Relaxed structures: Mg3PtGa3Ge2

The amount of As in Mg3PtGa3Ge2 was varied, by putting it in place of one Ge atom in cells of 54, 27 and 18 atoms. In each cell the atoms and the lattice relaxed.

Mg3PtGa3Ge2 (P-62m), relaxed in LDA (VASP):
{"group": "P-62m", "cell": {"a": 6.689, "c": 3.95}, "sites": [["Ga", "3g", 0, 0.2477, 0.5], ["Ge", "2d", "1/3", "2/3", 0.5], ["Mg", "3f", 0, 0.5994, 0], ["Pt", "1a", 0, 0, 0]]}

Mg3PtGa3Ge2 (P-62m), relaxed in TPSS (VASP):
{"group": "P-62m", "cell": {"a": 6.792, "c": 4.039}, "sites": [["Ga", "3g", 0, 0.2446, 0.5], ["Ge", "2d", "1/3", "2/3", 0.5], ["Mg", "3f", 0, 0.5983, 0], ["Pt", "1a", 0, 0, 0]]}

Mg3PtGa3Ge2 (P-62m), relaxed in HSE06 (our DFT code):
{"group": "P-62m", "cell": {"a": 6.789, "c": 4.0}, "sites": [["Ga", "3g", 0, 0.2468, 0.5], ["Ge", "2d", "1/3", "2/3", 0.5], ["Mg", "3f", 0, 0.6016, 0], ["Pt", "1a", 0, 0, 0]]}

As substituting for Ge in Mg3PtGa3Ge2 (P-62m), 8.33% As, relaxed in r2SCAN (our DFT code):
{"group": "R3", "cell": {"a": 11.699, "c": 24.047}, "sites": [["As", "3a", 0, 0, 0.25], ["Ga", "9b", 0.075, 0.4934, 0.9167], ["Ga", "9b", 0.0812, 0.2505, 0.9167], ["Ga", "9b", 0.0821, 0.2508, 0.75], ["Ga", "9b", 0.0823, 0.4984, 0.0833], ["Ga", "9b", 0.0825, 0.5007, 0.25], ["Ga", "9b", 0.0826, 0.4985, 0.7501], ["Ge", "3a", 0, 0, 0.0841], ["Ge", "3a", 0, 0, 0.4155], ["Ge", "3a", 0, 0, 0.5831], ["Ge", "3a", 0, 0, 0.7503], ["Ge", "3a", 0, 0, 0.9168], ["Ge", "9b", 0.0001, 0.6664, 0.4166], ["Ge", "9b", 0.0015, 0.6679, 0.9166], ["Mg", "9b", 0.1982, 0.7337, 0.0001], ["Mg", "9b", 0.1983, 0.7337, 0.8332], ["Mg", "9b", 0.1984, 0.133, 0.4992], ["Mg", "9b", 0.1985, 0.1332, 0.6671], ["Mg", "9b", 0.1994, 0.1329, 0.0004], ["Mg", "9b", 0.1997, 0.1333, 0.8333], ["Pt", "9b", 0.0006, 0.3335, 0.3334], ["Pt", "9b", 0.0006, 0.3336, 0.1666]]}

As substituting for Ge in Mg3PtGa3Ge2 (P-62m), 8.33% As, relaxed in PBEsol (our DFT code):
{"group": "R3", "cell": {"a": 11.697, "c": 23.953}, "sites": [["As", "3a", 0, 0, 0.9166], ["Ga", "9b", 0.0757, 0.4938, 0.5833], ["Ga", "9b", 0.0809, 0.2507, 0.5834], ["Ga", "9b", 0.0819, 0.2509, 0.4167], ["Ga", "9b", 0.0821, 0.4981, 0.75], ["Ga", "9b", 0.0823, 0.4981, 0.4167], ["Ga", "9b", 0.0823, 0.5, 0.9166], ["Ge", "3a", 0, 0, 0.0823], ["Ge", "3a", 0, 0, 0.2498], ["Ge", "3a", 0, 0, 0.4169], ["Ge", "3a", 0, 0, 0.5834], ["Ge", "3a", 0, 0, 0.7506], ["Ge", "9b", 0.0002, 0.6664, 0.0833], ["Ge", "9b", 0.0015, 0.6681, 0.5833], ["Mg", "9b", 0.1983, 0.7332, 0.6667], ["Mg", "9b", 0.1983, 0.1334, 0.166], ["Mg", "9b", 0.1984, 0.1335, 0.3337], ["Mg", "9b", 0.1984, 0.7332, 0.4998], ["Mg", "9b", 0.1993, 0.1332, 0.667], ["Mg", "9b", 0.1995, 0.1335, 0.4999], ["Pt", "9b", 0.0006, 0.3336, 0.0001], ["Pt", "9b", 0.0007, 0.3337, 0.8333]]}

As substituting for Ge in Mg3PtGa3Ge2 (P-62m), 8.33% As, relaxed in HSE06 (our DFT code):
{"group": "R3", "cell": {"a": 11.74, "c": 24.052}, "sites": [["As", "3a", 0, 0, 0.9166], ["Ga", "9b", 0.0755, 0.4936, 0.5833], ["Ga", "9b", 0.0809, 0.2507, 0.5834], ["Ga", "9b", 0.0819, 0.251, 0.4167], ["Ga", "9b", 0.0821, 0.498, 0.75], ["Ga", "9b", 0.0823, 0.4981, 0.4167], ["Ga", "9b", 0.0824, 0.5003, 0.9166], ["Ge", "3a", 0, 0, 0.0823], ["Ge", "3a", 0, 0, 0.2499], ["Ge", "3a", 0, 0, 0.4169], ["Ge", "3a", 0, 0, 0.5834], ["Ge", "3a", 0, 0, 0.7507], ["Ge", "9b", 0.0001, 0.6664, 0.0833], ["Ge", "9b", 0.0015, 0.6681, 0.5833], ["Mg", "9b", 0.1987, 0.1327, 0.1659], ["Mg", "9b", 0.1987, 0.7342, 0.6667], ["Mg", "9b", 0.1988, 0.1329, 0.3338], ["Mg", "9b", 0.1988, 0.7342, 0.4999], ["Mg", "9b", 0.1998, 0.1327, 0.6671], ["Mg", "9b", 0.2001, 0.133, 0.4999], ["Pt", "9b", 0.0006, 0.3335, 0.0001], ["Pt", "9b", 0.0007, 0.3336, 0.8333]]}

As substituting for Ge in Mg3PtGa3Ge2 (P-62m), 16.7% As, relaxed in r2SCAN (our DFT code):
{"group": "R3", "cell": {"a": 11.717, "c": 11.998}, "sites": [["As", "3a", 0, 0, 0.5005], ["Ga", "9b", 0.1603, 0.4086, 0.1666], ["Ga", "9b", 0.1651, 0.4164, 0.4999], ["Ga", "9b", 0.1683, 0.4164, 0.8334], ["Ge", "3a", 0, 0, 0.1683], ["Ge", "3a", 0, 0, 0.8311], ["Ge", "9b", 0.0006, 0.6658, 0.1668], ["Mg", "9b", 0.0657, 0.8679, 0.9992], ["Mg", "9b", 0.0662, 0.8655, 0.3341], ["Mg", "9b", 0.0675, 0.8653, 0.6668], ["Pt", "9b", 0.0005, 0.3336, 0.9999]]}

As substituting for Ge in Mg3PtGa3Ge2 (P-62m), 16.7% As, relaxed in PBEsol (our DFT code):
{"group": "R3", "cell": {"a": 11.713, "c": 11.965}, "sites": [["As", "3a", 0, 0, 0.1673], ["Ga", "9b", 0.1608, 0.4093, 0.8333], ["Ga", "9b", 0.1646, 0.4162, 0.1665], ["Ga", "9b", 0.1677, 0.4161, 0.5], ["Ge", "3a", 0, 0, 0.4979], ["Ge", "3a", 0, 0, 0.835], ["Ge", "9b", 0.0005, 0.6656, 0.8335], ["Mg", "9b", 0.0651, 0.8673, 0.666], ["Mg", "9b", 0.0657, 0.8655, 0.0007], ["Mg", "9b", 0.0669, 0.8653, 0.3334], ["Pt", "9b", 0.0006, 0.3336, 0.6665]]}

As substituting for Ge in Mg3PtGa3Ge2 (P-62m), 16.7% As, relaxed in HSE06 (our DFT code):
{"group": "R3", "cell": {"a": 11.748, "c": 12.011}, "sites": [["As", "3a", 0, 0, 0.1672], ["Ga", "9b", 0.1605, 0.4089, 0.8333], ["Ga", "9b", 0.1646, 0.4162, 0.1667], ["Ga", "9b", 0.1679, 0.4161, 0.5], ["Ge", "3a", 0, 0, 0.4978], ["Ge", "3a", 0, 0, 0.8348], ["Ge", "9b", 0.0005, 0.6656, 0.8334], ["Mg", "9b", 0.066, 0.8679, 0.6659], ["Mg", "9b", 0.0665, 0.8659, 0.0008], ["Mg", "9b", 0.0678, 0.8656, 0.3333], ["Pt", "9b", 0.0006, 0.3337, 0.6666]]}

As substituting for Ge in Mg3PtGa3Ge2 (P-62m), 25% As, relaxed in r2SCAN (our DFT code):
{"group": "P-6", "cell": {"a": 6.762, "c": 8.009}, "sites": [["As", "1e", "2/3", "1/3", 0], ["Ga", "3j", 0.0104, 0.2481, 0], ["Ga", "3k", 0, 0.248, 0.5], ["Ge", "1c", "1/3", "2/3", 0], ["Ge", "1d", "1/3", "2/3", 0.5], ["Ge", "1f", "2/3", "1/3", 0.5], ["Mg", "6l", 0.0018, 0.6006, 0.2531], ["Pt", "2g", 0, 0, 0.2504]]}

As substituting for Ge in Mg3PtGa3Ge2 (P-62m), 25% As, relaxed in PBEsol (our DFT code):
{"group": "P-6", "cell": {"a": 6.758, "c": 7.995}, "sites": [["As", "1e", "2/3", "1/3", 0], ["Ga", "3j", 0.0088, 0.2474, 0], ["Ga", "3k", 0.0002, 0.2472, 0.5], ["Ge", "1c", "1/3", "2/3", 0], ["Ge", "1d", "1/3", "2/3", 0.5], ["Ge", "1f", "2/3", "1/3", 0.5], ["Mg", "6l", 0.0015, 0.5996, 0.2527], ["Pt", "2g", 0, 0, 0.2503]]}

As substituting for Ge in Mg3PtGa3Ge2 (P-62m), 25% As, relaxed in LDA (VASP):
{"group": "P-6", "cell": {"a": 6.692, "c": 7.914}, "sites": [["As", "1e", "2/3", "1/3", 0], ["Ga", "3j", 0.0094, 0.2486, 0], ["Ga", "3k", 0.0001, 0.2485, 0.5], ["Ge", "1c", "1/3", "2/3", 0], ["Ge", "1d", "1/3", "2/3", 0.5], ["Ge", "1f", "2/3", "1/3", 0.5], ["Mg", "6l", 0.0018, 0.5996, 0.2529], ["Pt", "2g", 0, 0, 0.2505]]}

As substituting for Ge in Mg3PtGa3Ge2 (P-62m), 25% As, relaxed in TPSS (VASP):
{"group": "P-6", "cell": {"a": 6.81, "c": 8.064}, "sites": [["As", "1e", "2/3", "1/3", 0], ["Ga", "3j", 0.0108, 0.2465, 0], ["Ga", "3k", 0.0005, 0.2461, 0.5], ["Ge", "1c", "1/3", "2/3", 0], ["Ge", "1d", "1/3", "2/3", 0.5], ["Ge", "1f", "2/3", "1/3", 0.5], ["Mg", "6l", 0.0008, 0.5985, 0.2527], ["Pt", "2g", 0, 0, 0.2504]]}

As substituting for Ge in Mg3PtGa3Ge2 (P-62m), 25% As, relaxed in HSE06 (our DFT code):
{"group": "P-6", "cell": {"a": 6.779, "c": 8.019}, "sites": [["As", "1e", "2/3", "1/3", 0], ["Ga", "3j", 0.0093, 0.2477, 0], ["Ga", "3k", 0.0004, 0.2475, 0.5], ["Ge", "1c", "1/3", "2/3", 0], ["Ge", "1d", "1/3", "2/3", 0.5], ["Ge", "1f", "2/3", "1/3", 0.5], ["Mg", "6l", 0.0014, 0.6009, 0.2529], ["Pt", "2g", 0, 0, 0.2502]]}
